Relaxed structures: BaLaCuS3

Superlattices of BaLaCuS3 and BaLaCuSe3 were built with (010) interfaces. Each has n planes of S and then n of Se, and n was varied. Indices refer to the conventional cell of the ordered crystal (P21/m). Each stands free: its atoms and lattice relaxed, so the two kinds of layer share one in-plane lattice. The two pure crystals are given unstrained, in the same structure.

BaLaCuS3 (P21/m), relaxed in HSE06 (VASP):
{"group": "P2_1/m", "cell": {"a": 8.8, "b": 4.122, "c": 8.9, "beta": 102.3}, "sites": [["Ba", "2e", 0.1762, 0.75, 0.2326], ["Cu", "2e", 0.0831, 0.75, 0.5912], ["La", "2e", 0.3336, 0.25, 0.8245], ["S", "2e", 0.115, 0.75, 0.8602], ["S", "2e", 0.1914, 0.25, 0.508], ["S", "2e", 0.4329, 0.25, 0.1614]]}

BaLaCuS3 (P21/m), relaxed in PBEsol (VASP):
{"group": "P2_1/m", "cell": {"a": 8.737, "b": 4.056, "c": 8.763, "beta": 102.01}, "sites": [["Ba", "2e", 0.174, 0.75, 0.2307], ["Cu", "2e", 0.0842, 0.75, 0.5925], ["La", "2e", 0.3344, 0.25, 0.8233], ["S", "2e", 0.1141, 0.75, 0.8597], ["S", "2e", 0.1875, 0.25, 0.5062], ["S", "2e", 0.4309, 0.25, 0.1619]]}

Ba2La2Cu2Se3S3 (Pm), 1 + 1 superlattice, relaxed in PBEsol (VASP):
{"group": "Pm", "cell": {"a": 8.89, "b": 4.132, "c": 8.945, "beta": 102.34}, "sites": [["Ba", "1a", 0.1716, 0, 0.2265], ["Ba", "1b", 0.8203, 0.5, 0.7607], ["Cu", "1a", 0.0799, 0, 0.5949], ["Cu", "1b", 0.914, 0.5, 0.4123], ["La", "1a", 0.668, 0, 0.1768], ["La", "1b", 0.333, 0.5, 0.8286], ["S", "1a", 0.1132, 0, 0.8561], ["S", "1a", 0.5655, 0, 0.8431], ["S", "1a", 0.8156, 0, 0.4906], ["Se", "1b", 0.1982, 0.5, 0.5043], ["Se", "1b", 0.4313, 0.5, 0.173], ["Se", "1b", 0.8895, 0.5, 0.133]]}

Ba2La2Cu2Se3S3 (Pm), 1 + 1 superlattice, relaxed in r2SCAN (VASP):
{"group": "Pm", "cell": {"a": 9.007, "b": 4.197, "c": 9.084, "beta": 102.61}, "sites": [["Ba", "1a", 0.1739, 0, 0.2285], ["Ba", "1b", 0.8185, 0.5, 0.7596], ["Cu", "1a", 0.0782, 0, 0.5952], ["Cu", "1b", 0.915, 0.5, 0.4124], ["La", "1a", 0.6687, 0, 0.1759], ["La", "1b", 0.3325, 0.5, 0.8286], ["S", "1a", 0.1139, 0, 0.8551], ["S", "1a", 0.5642, 0, 0.8425], ["S", "1a", 0.8155, 0, 0.4885], ["Se", "1b", 0.197, 0.5, 0.5068], ["Se", "1b", 0.4331, 0.5, 0.1726], ["Se", "1b", 0.8895, 0.5, 0.1343]]}

Ba2La2Cu2Se3S3 (P-1), 2 + 2 superlattice, relaxed in PBEsol (VASP):
{"group": "P-1", "cell": {"a": 8.268, "b": 8.862, "c": 8.956, "alpha": 77.71, "beta": 89.95, "gamma": 89.99}, "sites": [["Ba", "2i", 0.1165, 0.1743, 0.7707], ["Ba", "2i", 0.3657, 0.8228, 0.2372], ["Cu", "2i", 0.1189, 0.0809, 0.4062], ["Cu", "2i", 0.3664, 0.9141, 0.589], ["La", "2i", 0.1192, 0.6679, 0.8223], ["La", "2i", 0.3687, 0.3328, 0.1703], ["S", "2i", 0.1228, 0.8136, 0.5089], ["S", "2i", 0.1239, 0.1129, 0.1431], ["S", "2i", 0.1246, 0.5673, 0.1559], ["Se", "2i", 0.3741, 0.1974, 0.4946], ["Se", "2i", 0.3743, 0.8914, 0.8646], ["Se", "2i", 0.3754, 0.432, 0.8268]]}

Ba2La2Cu2Se3S3 (P-1), 2 + 2 superlattice, relaxed in r2SCAN (VASP):
{"group": "P-1", "cell": {"a": 8.395, "b": 8.979, "c": 9.094, "alpha": 77.45, "beta": 89.96, "gamma": 89.96}, "sites": [["Ba", "2i", 0.1173, 0.1764, 0.7691], ["Ba", "2i", 0.3665, 0.821, 0.2386], ["Cu", "2i", 0.1184, 0.0787, 0.4072], ["Cu", "2i", 0.3635, 0.9153, 0.5894], ["La", "2i", 0.1191, 0.6684, 0.823], ["La", "2i", 0.3689, 0.3321, 0.1704], ["S", "2i", 0.1224, 0.8131, 0.5108], ["S", "2i", 0.1239, 0.1131, 0.1449], ["S", "2i", 0.1245, 0.5656, 0.1567], ["Se", "2i", 0.3738, 0.8907, 0.8637], ["Se", "2i", 0.3746, 0.1959, 0.4922], ["Se", "2i", 0.3751, 0.4334, 0.8277]]}

BaLaCuSe3 (P21/m), relaxed in PBEsol (VASP):
{"group": "P2_1/m", "cell": {"a": 9.004, "b": 4.206, "c": 9.143, "beta": 102.38}, "sites": [["Ba", "2e", 0.1763, 0.75, 0.2347], ["Cu", "2e", 0.0827, 0.75, 0.5901], ["La", "2e", 0.3312, 0.25, 0.8274], ["Se", "2e", 0.1085, 0.75, 0.8621], ["Se", "2e", 0.1957, 0.25, 0.5075], ["Se", "2e", 0.4325, 0.25, 0.166]]}

BaLaCuSe3 (P21/m), relaxed in r2SCAN (VASP):
{"group": "P2_1/m", "cell": {"a": 9.128, "b": 4.27, "c": 9.285, "beta": 102.61}, "sites": [["Ba", "2e", 0.1777, 0.75, 0.2358], ["Cu", "2e", 0.0817, 0.75, 0.59], ["La", "2e", 0.3311, 0.25, 0.8273], ["Se", "2e", 0.1095, 0.75, 0.8607], ["Se", "2e", 0.1948, 0.25, 0.5095], ["Se", "2e", 0.4336, 0.25, 0.1655]]}
